Relaxed structures: Al4PAs2Sb

In Al4PAs2Sb, one P atom in 4 was replaced by S, Ge or Sn. All runs used one cell of 32 atoms, in which the atoms and the lattice relaxed.

Al4PAs2Sb (P3m1), relaxed in PBE (GPAW):
{"group": "P3m1", "cell": {"a": 4.09, "c": 13.468}, "sites": [["Al", "1b", "1/3", "2/3", 0.0022], ["Al", "1b", "1/3", "2/3", 0.5113], ["Al", "1c", "2/3", "1/3", 0.2328], ["Al", "1c", "2/3", "1/3", 0.7561], ["As", "1b", "1/3", "2/3", 0.696], ["As", "1c", "2/3", "1/3", 0.9412], ["P", "1b", "1/3", "2/3", 0.1805], ["Sb", "1c", "2/3", "1/3", 0.4318]]}

Al4PAs2Sb (P3m1), relaxed in PBEsol (VASP):
{"group": "P3m1", "cell": {"a": 4.054, "c": 13.352}, "sites": [["Al", "1a", 0, 0, 0.2437], ["Al", "1a", 0, 0, 0.7678], ["Al", "1c", "2/3", "1/3", 0.488], ["Al", "1c", "2/3", "1/3", 0.998], ["As", "1a", 0, 0, 0.0588], ["As", "1c", "2/3", "1/3", 0.3035], ["P", "1c", "2/3", "1/3", 0.8196], ["Sb", "1a", 0, 0, 0.5686]]}

Ge substituting for P in Al4PAs2Sb (P3m1), 1 in 4, relaxed in PBE (GPAW):
{"group": "P3m1", "cell": {"a": 8.165, "c": 13.613}, "sites": [["Al", "1a", 0, 0, 0.4864], ["Al", "1a", 0, 0, 0.9991], ["Al", "1c", "2/3", "1/3", 0.2393], ["Al", "1c", "2/3", "1/3", 0.7724], ["Al", "3d", 0.0022, 0.5011, 0.9974], ["Al", "3d", 0.1672, 0.3344, 0.2427], ["Al", "3d", 0.1678, 0.3356, 0.7704], ["Al", "3d", 0.501, 0.0019, 0.4837], ["As", "1a", 0, 0, 0.3041], ["As", "1c", "2/3", "1/3", 0.0566], ["As", "3d", 0.1671, 0.3341, 0.0611], ["As", "3d", 0.501, 0.002, 0.3027], ["Ge", "1a", 0, 0, 0.8187], ["P", "3d", 0.0019, 0.501, 0.8201], ["Sb", "1c", "2/3", "1/3", 0.5716], ["Sb", "3d", 0.1687, 0.3375, 0.5698]]}

Ge substituting for P in Al4PAs2Sb (P3m1), 1 in 4, relaxed in PBEsol (VASP):
{"group": "P3m1", "cell": {"a": 8.087, "c": 13.499}, "sites": [["Al", "1a", 0, 0, 0.4859], ["Al", "1a", 0, 0, 0.9991], ["Al", "1c", "2/3", "1/3", 0.2388], ["Al", "1c", "2/3", "1/3", 0.7733], ["Al", "3d", 0.0024, 0.5012, 0.9975], ["Al", "3d", 0.1671, 0.3343, 0.2426], ["Al", "3d", 0.1677, 0.3354, 0.771], ["Al", "3d", 0.5011, 0.0022, 0.4829], ["As", "1a", 0, 0, 0.3039], ["As", "1c", "2/3", "1/3", 0.0562], ["As", "3d", 0.167, 0.334, 0.0611], ["As", "3d", 0.5011, 0.0022, 0.3022], ["Ge", "1a", 0, 0, 0.8186], ["P", "3d", 0.002, 0.501, 0.8201], ["Sb", "1c", "2/3", "1/3", 0.5726], ["Sb", "3d", 0.1689, 0.3377, 0.5705]]}

Sn substituting for P in Al4PAs2Sb (P3m1), 1 in 4, relaxed in PBE (GPAW):
{"group": "P3m1", "cell": {"a": 8.219, "c": 13.644}, "sites": [["Al", "1a", 0, 0, 0.0095], ["Al", "1a", 0, 0, 0.4884], ["Al", "1c", "2/3", "1/3", 0.2388], ["Al", "1c", "2/3", "1/3", 0.7702], ["Al", "3d", 0.0028, 0.5014, 0.9982], ["Al", "3d", 0.1677, 0.3354, 0.2452], ["Al", "3d", 0.1759, 0.3518, 0.7645], ["Al", "3d", 0.5022, 0.0045, 0.4836], ["As", "1a", 0, 0, 0.3053], ["As", "1c", "2/3", "1/3", 0.0555], ["As", "3d", 0.1685, 0.3369, 0.0637], ["As", "3d", 0.5018, 0.0036, 0.3029], ["P", "3d", 0.0015, 0.5008, 0.8204], ["Sb", "1c", "2/3", "1/3", 0.5709], ["Sb", "3d", 0.1702, 0.3404, 0.5664], ["Sn", "1a", 0, 0, 0.8186]]}

Sn substituting for P in Al4PAs2Sb (P3m1), 1 in 4, relaxed in PBEsol (VASP):
{"group": "P3m1", "cell": {"a": 8.142, "c": 13.53}, "sites": [["Al", "1a", 0, 0, 0.01], ["Al", "1a", 0, 0, 0.4882], ["Al", "1c", "2/3", "1/3", 0.238], ["Al", "1c", "2/3", "1/3", 0.7714], ["Al", "3d", 0.0031, 0.5016, 0.9985], ["Al", "3d", 0.1676, 0.3353, 0.2452], ["Al", "3d", 0.1763, 0.3526, 0.7647], ["Al", "3d", 0.5026, 0.0053, 0.4827], ["As", "1a", 0, 0, 0.3052], ["As", "1c", "2/3", "1/3", 0.055], ["As", "3d", 0.1685, 0.337, 0.0639], ["As", "3d", 0.502, 0.004, 0.3022], ["P", "3d", 0.0013, 0.5007, 0.8207], ["Sb", "1c", "2/3", "1/3", 0.572], ["Sb", "3d", 0.1705, 0.341, 0.5668], ["Sn", "1a", 0, 0, 0.8184]]}
